Relaxed structures: Pt2CuAl

In Pt2CuAl, one Pt atom in 16 was replaced by Ca, Sc or Rh. All runs used one cell of 32 atoms, in which the atoms and the lattice relaxed.

Pt2CuAl (P4/mmm), relaxed in GAM (VASP):
{"group": "P4/mmm", "cell": {"a": 4.064, "c": 3.446}, "sites": [["Al", "1c", 0.5, 0.5, 0], ["Cu", "1a", 0, 0, 0], ["Pt", "2e", 0, 0.5, 0.5]]}

Ca substituting for Pt in Pt2CuAl (P4/mmm), 1 in 16, relaxed in r2SCAN (our DFT code):
{"group": "Immm", "cell": {"a": 7.968, "b": 8.045, "c": 14.081}, "sites": [["Al", "8l", 0, 0.2268, 0.3678], ["Al", "8l", 0, 0.2535, 0.1242], ["Ca", "2b", 0, 0.5, 0.5], ["Cu", "8m", 0.2396, 0, 0.1262], ["Cu", "8m", 0.2428, 0.5, 0.1266], ["Pt", "2a", 0, 0, 0], ["Pt", "2c", 0, 0, 0.5], ["Pt", "2d", 0, 0.5, 0], ["Pt", "4i", 0, 0, 0.2486], ["Pt", "4j", 0, 0.5, 0.2605], ["Pt", "8k", 0.25, 0.25, 0.25], ["Pt", "8n", 0.2467, 0.2465, 0.5]]}

Ca substituting for Pt in Pt2CuAl (P4/mmm), 1 in 16, relaxed in PBEsol (our DFT code):
{"group": "Immm", "cell": {"a": 7.914, "b": 7.979, "c": 14.126}, "sites": [["Al", "8l", 0, 0.2467, 0.3756], ["Al", "8l", 0, 0.2718, 0.1315], ["Ca", "2a", 0, 0, 0], ["Cu", "8m", 0.2401, 0.5, 0.3738], ["Cu", "8m", 0.2433, 0, 0.3735], ["Pt", "2b", 0, 0.5, 0.5], ["Pt", "2c", 0, 0, 0.5], ["Pt", "2d", 0, 0.5, 0], ["Pt", "4i", 0, 0, 0.2402], ["Pt", "4j", 0, 0.5, 0.2511], ["Pt", "8k", 0.25, 0.25, 0.25], ["Pt", "8n", 0.2474, 0.2534, 0]]}

Ca substituting for Pt in Pt2CuAl (P4/mmm), 1 in 16, relaxed in GAM (VASP):
{"group": "Immm", "cell": {"a": 8.137, "b": 8.224, "c": 13.957}, "sites": [["Al", "8l", 0, 0.2302, 0.3677], ["Al", "8l", 0, 0.2525, 0.124], ["Ca", "2b", 0, 0.5, 0.5], ["Cu", "8m", 0.2454, 0, 0.1264], ["Cu", "8m", 0.2481, 0.5, 0.1262], ["Pt", "2a", 0, 0, 0], ["Pt", "2c", 0, 0, 0.5], ["Pt", "2d", 0, 0.5, 0], ["Pt", "4i", 0, 0, 0.2466], ["Pt", "4j", 0, 0.5, 0.2532], ["Pt", "8k", 0.25, 0.25, 0.25], ["Pt", "8n", 0.2472, 0.2466, 0.5]]}

Ca substituting for Pt in Pt2CuAl (P4/mmm), 1 in 16, relaxed in HSE06 (our DFT code):
{"group": "Immm", "cell": {"a": 7.981, "b": 8.074, "c": 14.054}, "sites": [["Al", "8l", 0, 0.2469, 0.3761], ["Al", "8l", 0, 0.2739, 0.1329], ["Ca", "2a", 0, 0, 0], ["Cu", "8m", 0.241, 0.5, 0.3736], ["Cu", "8m", 0.2439, 0, 0.3736], ["Pt", "2b", 0, 0.5, 0.5], ["Pt", "2c", 0, 0, 0.5], ["Pt", "2d", 0, 0.5, 0], ["Pt", "4i", 0, 0, 0.2417], ["Pt", "4j", 0, 0.5, 0.2518], ["Pt", "8k", 0.25, 0.25, 0.25], ["Pt", "8n", 0.2468, 0.2538, 0]]}

Sc substituting for Pt in Pt2CuAl (P4/mmm), 1 in 16, relaxed in r2SCAN (our DFT code):
{"group": "Immm", "cell": {"a": 7.91, "b": 7.985, "c": 14.16}, "sites": [["Al", "8l", 0, 0.2463, 0.3763], ["Al", "8l", 0, 0.2699, 0.1318], ["Cu", "8m", 0.2434, 0, 0.3745], ["Cu", "8m", 0.2442, 0.5, 0.3743], ["Pt", "2b", 0, 0.5, 0.5], ["Pt", "2c", 0, 0, 0.5], ["Pt", "2d", 0, 0.5, 0], ["Pt", "4i", 0, 0, 0.2411], ["Pt", "4j", 0, 0.5, 0.252], ["Pt", "8k", 0.25, 0.25, 0.25], ["Pt", "8n", 0.2406, 0.2482, 0], ["Sc", "2a", 0, 0, 0]]}

Sc substituting for Pt in Pt2CuAl (P4/mmm), 1 in 16, relaxed in PBEsol (our DFT code):
{"group": "Immm", "cell": {"a": 7.86, "b": 7.927, "c": 14.191}, "sites": [["Al", "8l", 0, 0.2467, 0.3762], ["Al", "8l", 0, 0.2689, 0.1314], ["Cu", "8m", 0.244, 0, 0.3746], ["Cu", "8m", 0.2451, 0.5, 0.3743], ["Pt", "2b", 0, 0.5, 0.5], ["Pt", "2c", 0, 0, 0.5], ["Pt", "2d", 0, 0.5, 0], ["Pt", "4i", 0, 0, 0.2422], ["Pt", "4j", 0, 0.5, 0.2521], ["Pt", "8k", 0.25, 0.25, 0.25], ["Pt", "8n", 0.2415, 0.2484, 0], ["Sc", "2a", 0, 0, 0]]}

Sc substituting for Pt in Pt2CuAl (P4/mmm), 1 in 16, relaxed in GAM (VASP):
{"group": "Immm", "cell": {"a": 8.104, "b": 8.176, "c": 13.954}, "sites": [["Al", "8l", 0, 0.2473, 0.3763], ["Al", "8l", 0, 0.2659, 0.1315], ["Cu", "8m", 0.2482, 0, 0.3746], ["Cu", "8m", 0.2483, 0.5, 0.3742], ["Pt", "2b", 0, 0.5, 0.5], ["Pt", "2c", 0, 0, 0.5], ["Pt", "2d", 0, 0.5, 0], ["Pt", "4i", 0, 0, 0.2466], ["Pt", "4j", 0, 0.5, 0.2534], ["Pt", "8k", 0.25, 0.25, 0.25], ["Pt", "8n", 0.2433, 0.2493, 0], ["Sc", "2a", 0, 0, 0]]}

Sc substituting for Pt in Pt2CuAl (P4/mmm), 1 in 16, relaxed in HSE06 (our DFT code):
{"group": "Immm", "cell": {"a": 7.91, "b": 8.009, "c": 14.158}, "sites": [["Al", "8l", 0, 0.2467, 0.3764], ["Al", "8l", 0, 0.2708, 0.1325], ["Cu", "8m", 0.2441, 0, 0.3747], ["Cu", "8m", 0.2449, 0.5, 0.3739], ["Pt", "2b", 0, 0.5, 0.5], ["Pt", "2c", 0, 0, 0.5], ["Pt", "2d", 0, 0.5, 0], ["Pt", "4i", 0, 0, 0.2427], ["Pt", "4j", 0, 0.5, 0.2521], ["Pt", "8k", 0.25, 0.25, 0.25], ["Pt", "8n", 0.2399, 0.248, 0], ["Sc", "2a", 0, 0, 0]]}

Rh substituting for Pt in Pt2CuAl (P4/mmm), 1 in 16, relaxed in r2SCAN (our DFT code):
{"group": "Immm", "cell": {"a": 7.924, "b": 7.946, "c": 13.929}, "sites": [["Al", "8m", 0.2462, 0.5, 0.1232], ["Al", "8m", 0.2498, 0, 0.1253], ["Cu", "8l", 0, 0.2502, 0.1245], ["Cu", "8l", 0, 0.2505, 0.3752], ["Pt", "2a", 0, 0, 0], ["Pt", "2b", 0, 0.5, 0.5], ["Pt", "2c", 0, 0, 0.5], ["Pt", "4i", 0, 0, 0.2512], ["Pt", "4j", 0, 0.5, 0.2492], ["Pt", "8k", 0.25, 0.25, 0.25], ["Pt", "8n", 0.2497, 0.2498, 0], ["Rh", "2d", 0, 0.5, 0]]}

Rh substituting for Pt in Pt2CuAl (P4/mmm), 1 in 16, relaxed in PBEsol (our DFT code):
{"group": "Immm", "cell": {"a": 7.872, "b": 7.893, "c": 13.971}, "sites": [["Al", "8m", 0.246, 0.5, 0.1233], ["Al", "8m", 0.2497, 0, 0.1252], ["Cu", "8l", 0, 0.2503, 0.1245], ["Cu", "8l", 0, 0.2504, 0.3752], ["Pt", "2a", 0, 0, 0], ["Pt", "2b", 0, 0.5, 0.5], ["Pt", "2c", 0, 0, 0.5], ["Pt", "4i", 0, 0, 0.2511], ["Pt", "4j", 0, 0.5, 0.2495], ["Pt", "8k", 0.25, 0.25, 0.25], ["Pt", "8n", 0.2497, 0.2498, 0], ["Rh", "2d", 0, 0.5, 0]]}

Rh substituting for Pt in Pt2CuAl (P4/mmm), 1 in 16, relaxed in GAM (VASP):
{"group": "Immm", "cell": {"a": 8.143, "b": 8.164, "c": 13.657}, "sites": [["Al", "8m", 0.247, 0, 0.1234], ["Al", "8m", 0.25, 0.5, 0.1252], ["Cu", "8l", 0, 0.2494, 0.3752], ["Cu", "8l", 0, 0.2499, 0.1246], ["Pt", "2b", 0, 0.5, 0.5], ["Pt", "2c", 0, 0, 0.5], ["Pt", "2d", 0, 0.5, 0], ["Pt", "4i", 0, 0, 0.2493], ["Pt", "4j", 0, 0.5, 0.2511], ["Pt", "8k", 0.25, 0.25, 0.25], ["Pt", "8n", 0.2499, 0.2507, 0], ["Rh", "2a", 0, 0, 0]]}

Rh substituting for Pt in Pt2CuAl (P4/mmm), 1 in 16, relaxed in HSE06 (our DFT code):
{"group": "Immm", "cell": {"a": 7.947, "b": 7.973, "c": 13.858}, "sites": [["Al", "8m", 0.2454, 0, 0.1228], ["Al", "8m", 0.2497, 0.5, 0.1254], ["Cu", "8l", 0, 0.2495, 0.3752], ["Cu", "8l", 0, 0.25, 0.1245], ["Pt", "2b", 0, 0.5, 0.5], ["Pt", "2c", 0, 0, 0.5], ["Pt", "2d", 0, 0.5, 0], ["Pt", "4i", 0, 0, 0.2491], ["Pt", "4j", 0, 0.5, 0.2514], ["Pt", "8k", 0.25, 0.25, 0.25], ["Pt", "8n", 0.2499, 0.2505, 0], ["Rh", "2a", 0, 0, 0]]}
